Relaxed structures: Y3PdAg2

In Y3PdAg2, a fraction x of the Ag atoms was replaced by Li. Every composition used one cell of 12 atoms with 4 of these sites, and the atoms and the lattice relaxed.

Y6Pd2LiAg3 (I4mm), relaxed in PBEsol (our DFT code):
{"group": "I4mm", "cell": {"a": 5.006, "c": 21.396}, "sites": [["Ag", "2a", 0, 0, 0.4136], ["Ag", "2a", 0, 0, 0.5842], ["Ag", "2a", 0, 0, 0.9179], ["Li", "2a", 0, 0, 0.0861], ["Pd", "2a", 0, 0, 0.2455], ["Pd", "2a", 0, 0, 0.7535], ["Y", "4b", 0, 0.5, 0.1724], ["Y", "4b", 0, 0.5, 0.3286], ["Y", "4b", 0, 0.5, 0.4987]]}

Y6Pd2LiAg3 (I4mm), relaxed in BEEF-vdW (VASP):
{"group": "I4mm", "cell": {"a": 5.104, "c": 21.825}, "sites": [["Ag", "2a", 0, 0, 0.4138], ["Ag", "2a", 0, 0, 0.5846], ["Ag", "2a", 0, 0, 0.9174], ["Li", "2a", 0, 0, 0.0866], ["Pd", "2a", 0, 0, 0.246], ["Pd", "2a", 0, 0, 0.7525], ["Y", "4b", 0, 0.5, 0.1717], ["Y", "4b", 0, 0.5, 0.3282], ["Y", "4b", 0, 0.5, 0.4997]]}

Y3PdLiAg (I4/mmm), relaxed in PBEsol (our DFT code):
{"group": "I4/mmm", "cell": {"a": 5.018, "c": 21.416}, "sites": [["Ag", "4e", 0, 0, 0.1683], ["Li", "4e", 0, 0, 0.3365], ["Pd", "2a", 0, 0, 0], ["Pd", "2b", 0, 0, 0.5], ["Y", "4d", 0, 0.5, 0.25], ["Y", "8g", 0, 0.5, 0.0772]]}

Y3PdLiAg (I4/mmm), relaxed in BEEF-vdW (VASP):
{"group": "I4/mmm", "cell": {"a": 5.109, "c": 21.798}, "sites": [["Ag", "4e", 0, 0, 0.1674], ["Li", "4e", 0, 0, 0.3369], ["Pd", "2a", 0, 0, 0], ["Pd", "2b", 0, 0, 0.5], ["Y", "4d", 0, 0.5, 0.25], ["Y", "8g", 0, 0.5, 0.0777]]}

Y3PdLiAg (I4/mmm), relaxed in HSE06 (our DFT code):
{"group": "I4/mmm", "cell": {"a": 5.086, "c": 21.811}, "sites": [["Ag", "4e", 0, 0, 0.168], ["Li", "4e", 0, 0, 0.3367], ["Pd", "2a", 0, 0, 0], ["Pd", "2b", 0, 0, 0.5], ["Y", "4d", 0, 0.5, 0.25], ["Y", "8g", 0, 0.5, 0.0772]]}

Y6Pd2Li3Ag (I4mm), relaxed in PBEsol (our DFT code):
{"group": "I4mm", "cell": {"a": 5.046, "c": 21.582}, "sites": [["Ag", "2a", 0, 0, 0.9156], ["Li", "2a", 0, 0, 0.0862], ["Li", "2a", 0, 0, 0.4123], ["Li", "2a", 0, 0, 0.5852], ["Pd", "2a", 0, 0, 0.2547], ["Pd", "2a", 0, 0, 0.7462], ["Y", "4b", 0, 0.5, 0.1759], ["Y", "4b", 0, 0.5, 0.3275], ["Y", "4b", 0, 0.5, 0.4964]]}

Y6Pd2Li3Ag (I4mm), relaxed in BEEF-vdW (VASP):
{"group": "I4mm", "cell": {"a": 5.133, "c": 21.757}, "sites": [["Ag", "2a", 0, 0, 0.9157], ["Li", "2a", 0, 0, 0.0869], ["Li", "2a", 0, 0, 0.4131], ["Li", "2a", 0, 0, 0.5847], ["Pd", "2a", 0, 0, 0.2531], ["Pd", "2a", 0, 0, 0.7468], ["Y", "4b", 0, 0.5, 0.1733], ["Y", "4b", 0, 0.5, 0.3277], ["Y", "4b", 0, 0.5, 0.4988]]}

Y3PdLi2 (P4/mmm), relaxed in BEEF-vdW (VASP):
{"group": "P4/mmm", "cell": {"a": 3.639, "c": 10.919}, "sites": [["Li", "2h", 0.5, 0.5, 0.1727], ["Pd", "1d", 0.5, 0.5, 0.5], ["Y", "1a", 0, 0, 0], ["Y", "2g", 0, 0, 0.3472]]}

Y3PdLi2 (P4/mmm), relaxed in HSE06 (our DFT code):
{"group": "P4/mmm", "cell": {"a": 3.619, "c": 11.162}, "sites": [["Li", "2h", 0.5, 0.5, 0.1734], ["Pd", "1d", 0.5, 0.5, 0.5], ["Y", "1a", 0, 0, 0], ["Y", "2g", 0, 0, 0.3512]]}
